Relaxed structures: Mg3Sn2ZnO6

In Mg3Sn2ZnO6, every Sn atom was replaced by Cu, Ge or Cd. Each began in the structure of Mg3Sn2ZnO6, and the atoms and the lattice relaxed within its symmetry.

Mg3Sn2ZnO6 (Pm), relaxed in r2SCAN+rVV10:
{"group": "Pm", "cell": {"a": 3.814, "b": 4.111, "c": 9.672, "beta": 90.11}, "sites": [["Mg", "1a", 0.4205, 0, 0.5205], ["Mg", "1b", 0.412, 0.5, 0.313], ["Mg", "1b", 0.9031, 0.5, 0.6068], ["O", "1a", 0.4223, 0, 0.3115], ["O", "1a", 0.9004, 0, 0.0163], ["O", "1a", 0.9234, 0, 0.6023], ["O", "1b", 0.4118, 0.5, 0.5231], ["O", "1b", 0.9088, 0.5, 0.2309], ["O", "1b", 0.9302, 0.5, 0.8159], ["Sn", "1a", 0.1747, 0, 0.824], ["Sn", "1b", 0.6581, 0.5, 0.0089], ["Zn", "1a", 0.9347, 0, 0.2267]]}

Mg3Cu2ZnO6 (Pm), spin-polarized, relaxed in rVV10:
{"group": "Pm", "cell": {"a": 3.533, "b": 4.181, "c": 9.886, "beta": 90.23}, "sites": [["Cu", "1a", 0.9182, 0, 0.8176], ["Cu", "1b", 0.9149, 0.5, 0.0133], ["Mg", "1a", 0.4181, 0, 0.5225], ["Mg", "1b", 0.4155, 0.5, 0.3122], ["Mg", "1b", 0.9192, 0.5, 0.6251], ["O", "1a", 0.4157, 0, 0.3182], ["O", "1a", 0.9154, 0, 0.0075], ["O", "1a", 0.9192, 0, 0.622], ["O", "1b", 0.4179, 0.5, 0.5191], ["O", "1b", 0.9143, 0.5, 0.2091], ["O", "1b", 0.9175, 0.5, 0.8242], ["Zn", "1a", 0.9142, 0, 0.2093]]}

Mg3Cu2ZnO6 (Pm), spin-polarized, relaxed in r2SCAN+rVV10:
{"group": "Pm", "cell": {"a": 3.477, "b": 4.09, "c": 9.789, "beta": 90.01}, "sites": [["Cu", "1a", 0.084, 0, 0.8199], ["Cu", "1b", 0.0843, 0.5, 0.012], ["Mg", "1a", 0.5825, 0, 0.5221], ["Mg", "1b", 0.0826, 0.5, 0.6254], ["Mg", "1b", 0.583, 0.5, 0.3117], ["O", "1a", 0.0826, 0, 0.6243], ["O", "1a", 0.0854, 0, 0.0092], ["O", "1a", 0.583, 0, 0.3174], ["O", "1b", 0.083, 0.5, 0.2069], ["O", "1b", 0.0844, 0.5, 0.8237], ["O", "1b", 0.5825, 0.5, 0.5183], ["Zn", "1a", 0.0827, 0, 0.2092]]}

Mg3Ge2ZnO6 (Pm), unstable to distortion according to a learned potential, relaxed in r2SCAN+rVV10:
{"group": "Pm", "cell": {"a": 3.8, "b": 4.117, "c": 9.061, "beta": 90.22}, "sites": [["Ge", "1a", 0.844, 0, 0.8349], ["Ge", "1b", 0.3277, 0.5, 0.9984], ["Mg", "1a", 0.5812, 0, 0.5302], ["Mg", "1b", 0.0949, 0.5, 0.615], ["Mg", "1b", 0.5834, 0.5, 0.3029], ["O", "1a", 0.0818, 0, 0.6169], ["O", "1a", 0.1346, 0, 0.0004], ["O", "1a", 0.5752, 0, 0.3071], ["O", "1b", 0.0414, 0.5, 0.8322], ["O", "1b", 0.0834, 0.5, 0.215], ["O", "1b", 0.5879, 0.5, 0.5275], ["Zn", "1a", 0.0644, 0, 0.2194]]}

Mg3Cd2ZnO6 (Amm2), relaxed in r2SCAN+rVV10:
{"group": "Amm2", "cell": {"a": 4.424, "b": 3.526, "c": 19.005}, "sites": [["Cd", "2a", 0, 0, 0.2841], ["Cd", "2b", 0.5, 0, 0.7152], ["Mg", "2a", 0, 0, 0.9485], ["Mg", "2b", 0.5, 0, 0.052], ["Mg", "2b", 0.5, 0, 0.3977], ["O", "2a", 0, 0, 0.053], ["O", "2a", 0, 0, 0.4013], ["O", "2a", 0, 0, 0.7084], ["O", "2b", 0.5, 0, 0.2917], ["O", "2b", 0.5, 0, 0.5987], ["O", "2b", 0.5, 0, 0.9471], ["Zn", "2a", 0, 0, 0.6025]]}

Mg3Ge2ZnO6 (Pm), held on the lattice of Mg3Sn2ZnO6, relaxed in rVV10:
{"group": "Pm", "cell": {"a": 3.77, "b": 4.204, "c": 10.081, "beta": 90.18}, "sites": [["Ge", "1a", 0.8498, 0, 0.835], ["Ge", "1b", 0.3206, 0.5, 0.9948], ["Mg", "1a", 0.5826, 0, 0.5222], ["Mg", "1b", 0.0935, 0.5, 0.6198], ["Mg", "1b", 0.5818, 0.5, 0.3131], ["O", "1a", 0.0801, 0, 0.617], ["O", "1a", 0.118, 0, 0.0023], ["O", "1a", 0.5791, 0, 0.3149], ["O", "1b", 0.0571, 0.5, 0.8268], ["O", "1b", 0.085, 0.5, 0.2169], ["O", "1b", 0.5851, 0.5, 0.5229], ["Zn", "1a", 0.0672, 0, 0.2144]]}

Mg3Ge2ZnO6 (Pm), held on the lattice of Mg3Sn2ZnO6, relaxed in r2SCAN+rVV10:
{"group": "Pm", "cell": {"a": 3.813, "b": 4.111, "c": 9.675, "beta": 90.11}, "sites": [["Ge", "1a", 0.149, 0, 0.8367], ["Ge", "1b", 0.6806, 0.5, 0.996], ["Mg", "1a", 0.4158, 0, 0.5254], ["Mg", "1b", 0.4189, 0.5, 0.308], ["Mg", "1b", 0.905, 0.5, 0.6195], ["O", "1a", 0.4217, 0, 0.3105], ["O", "1a", 0.8819, 0, 0.0013], ["O", "1a", 0.9195, 0, 0.6186], ["O", "1b", 0.4134, 0.5, 0.5245], ["O", "1b", 0.9147, 0.5, 0.2138], ["O", "1b", 0.9449, 0.5, 0.8309], ["Zn", "1a", 0.9345, 0, 0.2149]]}
